Relaxed structures: GeSi3

One point defect at a time was put into GeSi3: Si vacancy (next to 3 Ge and 1 Si); Si vacancy (next to 4 Si); Ge vacancy. The perfect cell has 32 atoms. Its lattice was held, and the atoms relaxed.

GeSi3 (R-3m), relaxed in PBE (GPAW):
{"group": "R-3m", "cell": {"a": 3.921, "c": 38.376}, "sites": [["Ge", "6c", 0, 0, 0.4067], ["Si", "6c", 0, 0, 0.095], ["Si", "6c", 0, 0, 0.1566], ["Si", "6c", 0, 0, 0.3433]]}

A neutral Si vacancy (next to 3 Ge and 1 Si) in GeSi3 (R-3m), 32-atom cell, relaxed in PBE (GPAW):
{"group": "R3m", "cell": {"a": 7.841, "c": 38.376}, "sites": [["Ge", "3a", 0, 0, 0.4079], ["Ge", "3a", 0, 0, 0.5929], ["Ge", "9b", 0.0004, 0.5002, 0.4067], ["Ge", "9b", 0.0059, 0.5029, 0.5914], ["Si", "3a", 0, 0, 0.0948], ["Si", "3a", 0, 0, 0.1565], ["Si", "3a", 0, 0, 0.3431], ["Si", "3a", 0, 0, 0.6564], ["Si", "3a", 0, 0, 0.85], ["Si", "9b", 0.0012, 0.5006, 0.6557], ["Si", "9b", 0.1668, 0.3336, 0.6763], ["Si", "9b", 0.1673, 0.3345, 0.2374], ["Si", "9b", 0.1673, 0.3345, 0.1761], ["Si", "9b", 0.1682, 0.3365, 0.4292], ["Si", "9b", 0.1704, 0.3409, 0.4915]]}

A neutral Si vacancy (next to 4 Si) in GeSi3 (R-3m), 32-atom cell, relaxed in PBE (GPAW):
{"group": "R3m", "cell": {"a": 7.841, "c": 38.376}, "sites": [["Ge", "3a", 0, 0, 0.4064], ["Ge", "3a", 0, 0, 0.5935], ["Ge", "9b", 0.1667, 0.3335, 0.926], ["Ge", "9b", 0.1737, 0.3473, 0.7422], ["Si", "3a", 0, 0, 0.1067], ["Si", "3a", 0, 0, 0.343], ["Si", "3a", 0, 0, 0.6589], ["Si", "3a", 0, 0, 0.8428], ["Si", "3a", 0, 0, 0.9044], ["Si", "9b", 0.0003, 0.5002, 0.6565], ["Si", "9b", 0.0011, 0.5006, 0.9033], ["Si", "9b", 0.1677, 0.3355, 0.4883], ["Si", "9b", 0.1678, 0.3356, 0.4271], ["Si", "9b", 0.1689, 0.3377, 0.6777], ["Si", "9b", 0.1702, 0.3405, 0.1747]]}

A neutral Ge vacancy in GeSi3 (R-3m), 32-atom cell, relaxed in PBE (GPAW):
{"group": "R3m", "cell": {"a": 7.841, "c": 38.376}, "sites": [["Ge", "3a", 0, 0, 0.4065], ["Ge", "9b", 0.0024, 0.5012, 0.4061], ["Ge", "9b", 0.1672, 0.3344, 0.9266], ["Si", "3a", 0, 0, 0.0944], ["Si", "3a", 0, 0, 0.1574], ["Si", "3a", 0, 0, 0.3431], ["Si", "3a", 0, 0, 0.6526], ["Si", "3a", 0, 0, 0.8437], ["Si", "3a", 0, 0, 0.9054], ["Si", "9b", 0.0002, 0.5001, 0.095], ["Si", "9b", 0.0002, 0.5001, 0.6566], ["Si", "9b", 0.0003, 0.5002, 0.1569], ["Si", "9b", 0.0039, 0.502, 0.3417], ["Si", "9b", 0.1678, 0.3356, 0.178], ["Si", "9b", 0.1746, 0.3492, 0.2403]]}
